Relaxed structures: Cu2ZnGeSe4

Biaxial strain was applied to Cu2ZnGeSe4 in the (001) plane. Positive strain is tensile. The atoms and the rest of the lattice relaxed, so that the only stress is the imposed one.

Cu2ZnGeSe4 (I-42m), -1.5% biaxial strain in the (001) plane, relaxed in PBEsol (VASP):
{"group": "I-42m", "cell": {"a": 5.479, "c": 11.303}, "sites": [["Cu", "4d", 0, 0.5, 0.25], ["Ge", "2b", 0, 0, 0.5], ["Se", "8i", 0.247, 0.247, 0.3699], ["Zn", "2a", 0, 0, 0]]}

Cu2ZnGeSe4 (I-42m), +1.5% biaxial strain in the (001) plane, relaxed in PBEsol (VASP):
{"group": "I-42m", "cell": {"a": 5.646, "c": 10.885}, "sites": [["Cu", "4d", 0, 0.5, 0.25], ["Ge", "2b", 0, 0, 0.5], ["Se", "8i", 0.246, 0.246, 0.3686], ["Zn", "2a", 0, 0, 0]]}
